Relaxed structures: TiMo3S4Se4

In TiMo3S4Se4, one S atom in 16 (site 1 of 4) was replaced by P, Cl or Br. All runs used one cell of 48 atoms, in which the atoms and the lattice relaxed.

TiMo3S4Se4 (P3m1), relaxed in r2SCAN+D3(BJ)-ATM:
{"group": "P3m1", "cell": {"a": 3.277, "c": 25.484}, "sites": [["Mo", "1b", "1/3", "2/3", 0.3681], ["Mo", "1b", "1/3", "2/3", 0.8787], ["Mo", "1c", "2/3", "1/3", 0.6286], ["S", "1b", "1/3", "2/3", 0.1872], ["S", "1b", "1/3", "2/3", 0.6878], ["S", "1c", "2/3", "1/3", 0.3089], ["S", "1c", "2/3", "1/3", 0.9378], ["Se", "1b", "1/3", "2/3", 0.0634], ["Se", "1b", "1/3", "2/3", 0.5628], ["Se", "1c", "2/3", "1/3", 0.4339], ["Se", "1c", "2/3", "1/3", 0.8129], ["Ti", "1c", "2/3", "1/3", 0.13]]}

TiMo3S4Se4 (P3m1), relaxed in HSE06+D3(BJ):
{"group": "P3m1", "cell": {"a": 3.21, "c": 24.299}, "sites": [["Mo", "1a", 0, 0, 0.1218], ["Mo", "1a", 0, 0, 0.631], ["Mo", "1b", "1/3", "2/3", 0.3717], ["S", "1a", 0, 0, 0.3097], ["S", "1a", 0, 0, 0.8101], ["S", "1b", "1/3", "2/3", 0.0598], ["S", "1b", "1/3", "2/3", 0.693], ["Se", "1a", 0, 0, 0.4406], ["Se", "1a", 0, 0, 0.9395], ["Se", "1b", "1/3", "2/3", 0.1907], ["Se", "1b", "1/3", "2/3", 0.5621], ["Ti", "1b", "1/3", "2/3", 0.8701]]}

P substituting for S (site 1 of 4) in TiMo3S4Se4 (P3m1), 1 in 16, relaxed in r2SCAN+D3(BJ):
{"group": "P3m1", "cell": {"a": 6.558, "c": 24.982}, "sites": [["Mo", "1a", 0, 0, 0.3686], ["Mo", "1a", 0, 0, 0.8771], ["Mo", "1c", "2/3", "1/3", 0.6313], ["Mo", "3d", 0.0001, 0.5001, 0.8768], ["Mo", "3d", 0.1666, 0.3331, 0.631], ["Mo", "3d", 0.5, 0, 0.3686], ["P", "1a", 0, 0, 0.6907], ["S", "1a", 0, 0, 0.1874], ["S", "1c", "2/3", "1/3", 0.3085], ["S", "1c", "2/3", "1/3", 0.9369], ["S", "3d", 0, 0.5, 0.1874], ["S", "3d", 0.0007, 0.5003, 0.6906], ["S", "3d", 0.1666, 0.3333, 0.3085], ["S", "3d", 0.1669, 0.3337, 0.937], ["Se", "1a", 0, 0, 0.0614], ["Se", "1a", 0, 0, 0.564], ["Se", "1c", "2/3", "1/3", 0.4357], ["Se", "1c", "2/3", "1/3", 0.8099], ["Se", "3d", 0.166, 0.332, 0.8098], ["Se", "3d", 0.1667, 0.3334, 0.4357], ["Se", "3d", 0.5, 0, 0.0614], ["Se", "3d", 0.5013, 0.0026, 0.5638], ["Ti", "1c", "2/3", "1/3", 0.1292], ["Ti", "3d", 0.1667, 0.3333, 0.1292]]}

P substituting for S (site 1 of 4) in TiMo3S4Se4 (P3m1), 1 in 16, relaxed in rVV10:
{"group": "P3m1", "cell": {"a": 6.659, "c": 25.183}, "sites": [["Mo", "1a", 0, 0, 0.368], ["Mo", "1a", 0, 0, 0.8779], ["Mo", "1c", "2/3", "1/3", 0.6311], ["Mo", "3d", 0.0001, 0.5001, 0.8777], ["Mo", "3d", 0.1664, 0.3329, 0.6308], ["Mo", "3d", 0.5, 0, 0.3679], ["P", "1a", 0, 0, 0.6908], ["S", "1a", 0, 0, 0.1877], ["S", "1c", "2/3", "1/3", 0.3075], ["S", "1c", "2/3", "1/3", 0.9379], ["S", "3d", 0, 0.5, 0.1877], ["S", "3d", 0.0007, 0.5003, 0.6908], ["S", "3d", 0.1666, 0.3333, 0.3075], ["S", "3d", 0.1668, 0.3337, 0.9381], ["Se", "1a", 0, 0, 0.0611], ["Se", "1a", 0, 0, 0.5629], ["Se", "1c", "2/3", "1/3", 0.4358], ["Se", "1c", "2/3", "1/3", 0.8098], ["Se", "3d", 0.1661, 0.3321, 0.8098], ["Se", "3d", 0.1667, 0.3334, 0.4359], ["Se", "3d", 0.5, 0, 0.0611], ["Se", "3d", 0.5013, 0.0025, 0.5628], ["Ti", "1c", "2/3", "1/3", 0.1299], ["Ti", "3d", 0.1667, 0.3333, 0.1298]]}

P substituting for S (site 1 of 4) in TiMo3S4Se4 (P3m1), 1 in 16, relaxed in r2SCAN+D3(BJ)-ATM:
{"group": "P3m1", "cell": {"a": 6.569, "c": 25.228}, "sites": [["Mo", "1a", 0, 0, 0.3687], ["Mo", "1a", 0, 0, 0.8768], ["Mo", "1c", "2/3", "1/3", 0.6316], ["Mo", "3d", 0.0001, 0.5001, 0.8765], ["Mo", "3d", 0.1666, 0.3332, 0.6313], ["Mo", "3d", 0.5, 0, 0.3687], ["P", "1a", 0, 0, 0.6902], ["S", "1a", 0, 0, 0.1867], ["S", "1c", "2/3", "1/3", 0.3091], ["S", "1c", "2/3", "1/3", 0.936], ["S", "3d", 0, 0.5, 0.1867], ["S", "3d", 0.0006, 0.5003, 0.6903], ["S", "3d", 0.1666, 0.3333, 0.3092], ["S", "3d", 0.1668, 0.3337, 0.9361], ["Se", "1a", 0, 0, 0.0619], ["Se", "1a", 0, 0, 0.5649], ["Se", "1c", "2/3", "1/3", 0.4351], ["Se", "1c", "2/3", "1/3", 0.8103], ["Se", "3d", 0.166, 0.3321, 0.8102], ["Se", "3d", 0.1667, 0.3334, 0.4351], ["Se", "3d", 0.5, 0, 0.0619], ["Se", "3d", 0.5013, 0.0027, 0.5647], ["Ti", "1c", "2/3", "1/3", 0.1291], ["Ti", "3d", 0.1667, 0.3333, 0.1291]]}

P substituting for S (site 1 of 4) in TiMo3S4Se4 (P3m1), 1 in 16, relaxed in HSE06+D3(BJ):
{"group": "P3m1", "cell": {"a": 6.432, "c": 24.058}, "sites": [["Mo", "1a", 0, 0, 0.3694], ["Mo", "1a", 0, 0, 0.8768], ["Mo", "1c", "2/3", "1/3", 0.6311], ["Mo", "3d", 0.0002, 0.5001, 0.8763], ["Mo", "3d", 0.1667, 0.3333, 0.6308], ["Mo", "3d", 0.5, 0, 0.3694], ["P", "1a", 0, 0, 0.6933], ["S", "1a", 0, 0, 0.1895], ["S", "1c", "2/3", "1/3", 0.307], ["S", "1c", "2/3", "1/3", 0.9386], ["S", "3d", 0, 0.5, 0.1895], ["S", "3d", 0.0009, 0.5004, 0.6926], ["S", "3d", 0.1666, 0.3333, 0.307], ["S", "3d", 0.167, 0.334, 0.9388], ["Se", "1a", 0, 0, 0.059], ["Se", "1a", 0, 0, 0.5615], ["Se", "1c", "2/3", "1/3", 0.4389], ["Se", "1c", "2/3", "1/3", 0.807], ["Se", "3d", 0.1656, 0.3312, 0.8069], ["Se", "3d", 0.1667, 0.3334, 0.439], ["Se", "3d", 0.5, 0.0001, 0.059], ["Se", "3d", 0.5012, 0.0024, 0.5612], ["Ti", "1c", "2/3", "1/3", 0.129], ["Ti", "3d", 0.1667, 0.3333, 0.129]]}

Cl substituting for S (site 1 of 4) in TiMo3S4Se4 (P3m1), 1 in 16, relaxed in r2SCAN+D3(BJ):
{"group": "P3m1", "cell": {"a": 6.554, "c": 25.208}, "sites": [["Cl", "1a", 0, 0, 0.6914], ["Mo", "1a", 0, 0, 0.3682], ["Mo", "1a", 0, 0, 0.8786], ["Mo", "1c", "2/3", "1/3", 0.6277], ["Mo", "3d", 0.0001, 0.5, 0.3682], ["Mo", "3d", 0.1715, 0.343, 0.6281], ["Mo", "3d", 0.5001, 0.0001, 0.8786], ["S", "1a", 0, 0, 0.188], ["S", "1c", "2/3", "1/3", 0.3084], ["S", "1c", "2/3", "1/3", 0.9385], ["S", "3d", 0.1667, 0.3333, 0.9385], ["S", "3d", 0.1667, 0.3334, 0.3084], ["S", "3d", 0.5, 0, 0.188], ["S", "3d", 0.5004, 0.0007, 0.6875], ["Se", "1a", 0, 0, 0.063], ["Se", "1a", 0, 0, 0.5634], ["Se", "1c", "2/3", "1/3", 0.4346], ["Se", "1c", "2/3", "1/3", 0.8122], ["Se", "3d", 0, 0.5, 0.063], ["Se", "3d", 0.0017, 0.5008, 0.5611], ["Se", "3d", 0.1666, 0.3332, 0.4346], ["Se", "3d", 0.1668, 0.3335, 0.8123], ["Ti", "1c", "2/3", "1/3", 0.1302], ["Ti", "3d", 0.1667, 0.3333, 0.1302]]}

Cl substituting for S (site 1 of 4) in TiMo3S4Se4 (P3m1), 1 in 16, relaxed in rVV10:
{"group": "P3m1", "cell": {"a": 6.653, "c": 25.392}, "sites": [["Cl", "1a", 0, 0, 0.6924], ["Mo", "1a", 0, 0, 0.3678], ["Mo", "1a", 0, 0, 0.8788], ["Mo", "1c", "2/3", "1/3", 0.6279], ["Mo", "3d", 0.0001, 0.5, 0.3678], ["Mo", "3d", 0.1717, 0.3433, 0.6283], ["Mo", "3d", 0.5001, 0.0002, 0.8788], ["S", "1a", 0, 0, 0.1884], ["S", "1c", "2/3", "1/3", 0.3076], ["S", "1c", "2/3", "1/3", 0.939], ["S", "3d", 0.1667, 0.3333, 0.939], ["S", "3d", 0.1667, 0.3334, 0.3076], ["S", "3d", 0.5, 0, 0.1884], ["S", "3d", 0.5003, 0.0006, 0.6882], ["Se", "1a", 0, 0, 0.0626], ["Se", "1a", 0, 0, 0.5628], ["Se", "1c", "2/3", "1/3", 0.435], ["Se", "1c", "2/3", "1/3", 0.8115], ["Se", "3d", 0, 0.5, 0.0625], ["Se", "3d", 0.0015, 0.5007, 0.5604], ["Se", "3d", 0.1666, 0.3332, 0.4351], ["Se", "3d", 0.1668, 0.3336, 0.8116], ["Ti", "1c", "2/3", "1/3", 0.1308], ["Ti", "3d", 0.1667, 0.3333, 0.1308]]}

Cl substituting for S (site 1 of 4) in TiMo3S4Se4 (P3m1), 1 in 16, relaxed in r2SCAN+D3(BJ)-ATM:
{"group": "P3m1", "cell": {"a": 6.565, "c": 25.466}, "sites": [["Cl", "1a", 0, 0, 0.6907], ["Mo", "1a", 0, 0, 0.3682], ["Mo", "1a", 0, 0, 0.8786], ["Mo", "1c", "2/3", "1/3", 0.6276], ["Mo", "3d", 0.0001, 0.5, 0.3683], ["Mo", "3d", 0.1715, 0.343, 0.6281], ["Mo", "3d", 0.5001, 0.0001, 0.8786], ["S", "1a", 0, 0, 0.1874], ["S", "1c", "2/3", "1/3", 0.3091], ["S", "1c", "2/3", "1/3", 0.9378], ["S", "3d", 0.1667, 0.3333, 0.9378], ["S", "3d", 0.1667, 0.3334, 0.309], ["S", "3d", 0.5, 0, 0.1874], ["S", "3d", 0.5003, 0.0007, 0.6868], ["Se", "1a", 0, 0, 0.0637], ["Se", "1a", 0, 0, 0.5641], ["Se", "1c", "2/3", "1/3", 0.4339], ["Se", "1c", "2/3", "1/3", 0.8129], ["Se", "3d", 0, 0.5, 0.0637], ["Se", "3d", 0.0017, 0.5009, 0.5618], ["Se", "3d", 0.1666, 0.3332, 0.434], ["Se", "3d", 0.1667, 0.3335, 0.8129], ["Ti", "1c", "2/3", "1/3", 0.1302], ["Ti", "3d", "1/6", 0.3333, 0.1302]]}

Cl substituting for S (site 1 of 4) in TiMo3S4Se4 (P3m1), 1 in 16, relaxed in HSE06+D3(BJ):
{"group": "P3m1", "cell": {"a": 6.429, "c": 24.297}, "sites": [["Cl", "1a", 0, 0, 0.6923], ["Mo", "1a", 0, 0, 0.369], ["Mo", "1a", 0, 0, 0.8785], ["Mo", "1c", "2/3", "1/3", 0.6273], ["Mo", "3d", 0.0001, 0.5001, 0.369], ["Mo", "3d", 0.1715, 0.3431, 0.6278], ["Mo", "3d", 0.5001, 0.0002, 0.8785], ["S", "1a", 0, 0, 0.19], ["S", "1c", "2/3", "1/3", 0.307], ["S", "1c", "2/3", "1/3", 0.9406], ["S", "3d", 0, 0.5, 0.19], ["S", "3d", 0.1667, 0.3333, 0.9405], ["S", "3d", 0.1667, 0.3334, 0.307], ["S", "3d", 0.5006, 0.0012, 0.6896], ["Se", "1a", 0, 0, 0.0607], ["Se", "1a", 0, 0, 0.5603], ["Se", "1c", "2/3", "1/3", 0.4377], ["Se", "1c", "2/3", "1/3", 0.8097], ["Se", "3d", 0, 0.5, 0.0607], ["Se", "3d", 0.0016, 0.5008, 0.5584], ["Se", "3d", 0.1666, 0.3332, 0.4378], ["Se", "3d", 0.1668, 0.3336, 0.8098], ["Ti", "1c", "2/3", "1/3", 0.1299], ["Ti", "3d", 0.1667, 0.3333, 0.1299]]}

Br substituting for S (site 1 of 4) in TiMo3S4Se4 (P3m1), 1 in 16, relaxed in r2SCAN+D3(BJ):
{"group": "P3m1", "cell": {"a": 6.561, "c": 25.288}, "sites": [["Br", "1a", 0, 0, 0.696], ["Mo", "1a", 0, 0, 0.3676], ["Mo", "1a", 0, 0, 0.8798], ["Mo", "1c", "2/3", "1/3", 0.6262], ["Mo", "3d", 0.0001, 0.5, 0.3677], ["Mo", "3d", 0.1723, 0.3447, 0.6265], ["Mo", "3d", 0.5002, 0.0003, 0.8799], ["S", "1a", 0, 0, 0.188], ["S", "1c", "2/3", "1/3", 0.3081], ["S", "1c", "2/3", "1/3", 0.9396], ["S", "3d", 0.1666, 0.3331, 0.9395], ["S", "3d", 0.1667, 0.3334, 0.308], ["S", "3d", 0.5, 0, 0.188], ["S", "3d", 0.5003, 0.0006, 0.6858], ["Se", "1a", 0, 0, 0.0635], ["Se", "1a", 0, 0, 0.5627], ["Se", "1c", "2/3", "1/3", 0.4337], ["Se", "1c", "2/3", "1/3", 0.8136], ["Se", "3d", 0, 0.5, 0.0635], ["Se", "3d", 0.0011, 0.5005, 0.5596], ["Se", "3d", 0.1666, 0.3332, 0.4338], ["Se", "3d", 0.1671, 0.3342, 0.8138], ["Ti", "1c", "2/3", "1/3", 0.1305], ["Ti", "3d", 0.1667, 0.3333, 0.1305]]}

Br substituting for S (site 1 of 4) in TiMo3S4Se4 (P3m1), 1 in 16, relaxed in rVV10:
{"group": "P3m1", "cell": {"a": 6.659, "c": 25.481}, "sites": [["Br", "1a", 0, 0, 0.6972], ["Mo", "1a", 0, 0, 0.3672], ["Mo", "1a", 0, 0, 0.88], ["Mo", "1c", "2/3", "1/3", 0.6263], ["Mo", "3d", 0.0001, 0.5, 0.3672], ["Mo", "3d", 0.1725, 0.3449, 0.6267], ["Mo", "3d", 0.5002, 0.0004, 0.8801], ["S", "1a", 0, 0, 0.1884], ["S", "1c", "2/3", "1/3", 0.3073], ["S", "1c", "2/3", "1/3", 0.9402], ["S", "3d", 0.1665, 0.3331, 0.94], ["S", "3d", 0.1667, 0.3334, 0.3073], ["S", "3d", 0.5, 0, 0.1884], ["S", "3d", 0.5003, 0.0006, 0.6864], ["Se", "1a", 0, 0, 0.0631], ["Se", "1a", 0, 0, 0.5621], ["Se", "1c", "2/3", "1/3", 0.4342], ["Se", "1c", "2/3", "1/3", 0.8129], ["Se", "3d", 0, 0.5, 0.0631], ["Se", "3d", 0.0008, 0.5004, 0.5588], ["Se", "3d", 0.1666, 0.3331, 0.4342], ["Se", "3d", 0.1672, 0.3344, 0.8132], ["Ti", "1c", "2/3", "1/3", 0.1311], ["Ti", "3d", 0.1667, 0.3333, 0.1311]]}

Br substituting for S (site 1 of 4) in TiMo3S4Se4 (P3m1), 1 in 16, relaxed in r2SCAN+D3(BJ)-ATM:
{"group": "P3m1", "cell": {"a": 6.572, "c": 25.547}, "sites": [["Br", "1a", 0, 0, 0.6954], ["Mo", "1a", 0, 0, 0.3677], ["Mo", "1a", 0, 0, 0.8798], ["Mo", "1c", "2/3", "1/3", 0.6261], ["Mo", "3d", 0.0001, 0.5, 0.3677], ["Mo", "3d", 0.1724, 0.3447, 0.6265], ["Mo", "3d", 0.5002, 0.0003, 0.8799], ["S", "1a", 0, 0, 0.1874], ["S", "1c", "2/3", "1/3", 0.3087], ["S", "1c", "2/3", "1/3", 0.939], ["S", "3d", 0.1666, 0.3332, 0.9389], ["S", "3d", 0.1667, 0.3334, 0.3087], ["S", "3d", 0.5, 0, 0.1874], ["S", "3d", 0.5003, 0.0006, 0.6851], ["Se", "1a", 0, 0, 0.0641], ["Se", "1a", 0, 0, 0.5634], ["Se", "1c", "2/3", "1/3", 0.4331], ["Se", "1c", "2/3", "1/3", 0.8143], ["Se", "3d", 0, 0.5, 0.0641], ["Se", "3d", 0.0011, 0.5006, 0.5603], ["Se", "3d", 0.1666, 0.3332, 0.4331], ["Se", "3d", 0.1671, 0.3341, 0.8145], ["Ti", "1c", "2/3", "1/3", 0.1304], ["Ti", "3d", 0.1667, 0.3333, 0.1305]]}

Br substituting for S (site 1 of 4) in TiMo3S4Se4 (P3m1), 1 in 16, relaxed in HSE06+D3(BJ):
{"group": "P3m1", "cell": {"a": 6.435, "c": 24.364}, "sites": [["Br", "1a", 0, 0, 0.6971], ["Mo", "1a", 0, 0, 0.3684], ["Mo", "1a", 0, 0, 0.8794], ["Mo", "1c", "2/3", "1/3", 0.6261], ["Mo", "3d", 0.0001, 0.5001, 0.3684], ["Mo", "3d", 0.1721, 0.3443, 0.6264], ["Mo", "3d", 0.5002, 0.0005, 0.8796], ["S", "1a", 0, 0, 0.1901], ["S", "1c", "2/3", "1/3", 0.3066], ["S", "1c", "2/3", "1/3", 0.9415], ["S", "3d", 0.1665, 0.333, 0.9414], ["S", "3d", 0.1667, 0.3334, 0.3066], ["S", "3d", 0.5, 0, 0.1901], ["S", "3d", 0.5004, 0.0008, 0.6882], ["Se", "1a", 0, 0, 0.0612], ["Se", "1a", 0, 0, 0.5597], ["Se", "1c", "2/3", "1/3", 0.4368], ["Se", "1c", "2/3", "1/3", 0.8109], ["Se", "3d", 0, 0.5, 0.0612], ["Se", "3d", 0.0008, 0.5004, 0.5571], ["Se", "3d", 0.1666, 0.3331, 0.4369], ["Se", "3d", 0.1674, 0.3347, 0.8112], ["Ti", "1c", "2/3", "1/3", 0.1302], ["Ti", "3d", "1/6", 0.3333, 0.1303]]}
